Relaxed structures: FeNbO4

In FeNbO4, every Nb atom was replaced by Sb or Ta. Each began in the structure of FeNbO4, and the atoms and the lattice relaxed within its symmetry.

FeSbO4 (F222), spin-polarized, relaxed in PBEsol (VASP):
{"group": "F222", "cell": {"a": 5.474, "b": 5.476, "c": 9.914}, "sites": [["Fe", "4a", 0, 0, 0], ["O", "8g", 0, 0, 0.2075], ["O", "8h", 0.25, 0.25, 0.0499], ["Sb", "4c", 0.25, 0.25, 0.25]]}
